Monoclinic Sr2CoAl3O8 from first principles

The starting structure is that of SrAl2O4 (P21), with the Al on one of its sites replaced by Co.

VASP relaxed the atoms and the lattice in PBE+U, with PBE PAW potentials (O, Al, Co, Sr_sv), a 520 eV cutoff, Gaussian smearing of 0.05 eV, U = 3.32 eV on Co d and 4×3×3 k-points along the computed cell's own vectors. r2SCAN was run once at that geometry, with no U, from the same starting spins. The spins are collinear and spin–orbit coupling is left out, so no moment has an orbital part. An atom's moment is the part within a sphere round it, so the atoms' moments needn't add up to the cell's. In a test, such moments on V to Ni lay typically 0.2 to 0.4 μB from measured ordered moments. In a test, a search of spin orders like the one below ended with antiparallel spins for three in four known antiferromagnets, and with parallel ones for seven in eight ferromagnets.

Computing times, on virtual CPUs of a shared server
Method | k-points | Work | Runs | Total CPU time
PBE+U (VASP) | 4×3×3 | 1 cell of 28 atoms, relaxed | 10 | 14 h
r2SCAN (VASP) | 4×3×3 | 1 cell of 28 atoms, fixed geometry | 1 | 72 min
A total includes any relaxation, mostly from another method's geometry, and further runs for band edges, spin states, other properties or references, whose cells and meshes can differ.

The PBE+U formation energy is against the pure elements, each relaxed by the same method but with no U on Co. It includes the fitted corrections of Wang et al. (2021) that the Materials Project uses: −0.687 eV for each O and −1.638 eV for each Co. In a test on known compounds, such values lay typically 0.05 eV per atom from measured enthalpies, and over 0.18 in one case of ten. It doesn't show whether the crystal is stable against other compounds.

Property | Method and value
Net spin moment of the 28-atom cell | PBE+U gives 8.00 μB, r2SCAN gives 7.99 μB
Formation energy | PBE+U gives −3.042 eV/atom
Volume | PBE+U gives 14.48 Å³ per atom

In PBE+U the state given has parallel spins, and a gap at the computed k-points. Its spins started with sizes of 4 μB on Co. The crystal was first relaxed from a start with parallel spins, and one other pattern of signs was then tried at that geometry. The first state is the one given. The other had antiparallel spins that cancel, and lay within 1 meV per atom of Co of it, above or below. So small a difference leaves the true order open. The relaxation kept the symmetry of the atoms and their starting spins. Any distortions of under 0.02 Å were then averaged out.

The crystal is monoclinic (P21). Its 28-atom cell in fractional coordinates:
a, b, c = 5.234, 9.014, 8.61 Å; α, β, γ = 90°, 93.45°, 90°
O 0.645 0.3904 0.9851
O 0.355 0.8904 0.0149
O 0.8914 0.7097 0.4867
O 0.1086 0.2097 0.5133
O 0.9038 0.173 0.1872
O 0.0962 0.673 0.8128
O 0.94 0.801 0.1815
O 0.06 0.301 0.8185
O 0.8989 0.4874 0.258
O 0.1011 0.9874 0.742
O 0.3641 0.9814 0.3354
O 0.6359 0.4814 0.6646
O 0.5594 0.1699 0.7381
O 0.4406 0.6699 0.2619
O 0.4142 0.3231 0.2644
O 0.5858 0.8231 0.7356
Al 0.2203 0.1686 0.7082
Al 0.7797 0.6686 0.2918
Al 0.7246 0.3353 0.7968
Al 0.2754 0.8353 0.2032
Al 0.7136 0.3363 0.1817
Al 0.2864 0.8363 0.8183
Co 0.7937 0.662 0.6881
Co 0.2063 0.162 0.3119
Sr 0.2002 0.4875 0.0251
Sr 0.7998 0.9875 0.9749
Sr 0.2461 0.4903 0.4774
Sr 0.7539 0.9903 0.5226

Spin moments in μB, in the same order of atoms:
PBE+U: 0.01 0.01 0.17 0.17 0.17 0.17 0.01 0.01 0.01 0.01 0.20 0.20 0.01 0.01 0.16 0.16 0.00 0.00 0.00 0.00 0.01 0.01 3.04 3.04 0.00 0.00 0.00 0.00
r2SCAN: 0.01 0.01 0.18 0.18 0.20 0.20 0.01 0.01 0.01 0.01 0.22 0.22 0.01 0.01 0.17 0.17 0.00 0.00 0.00 0.00 0.01 0.01 2.99 2.99 0.00 0.00 0.00 0.00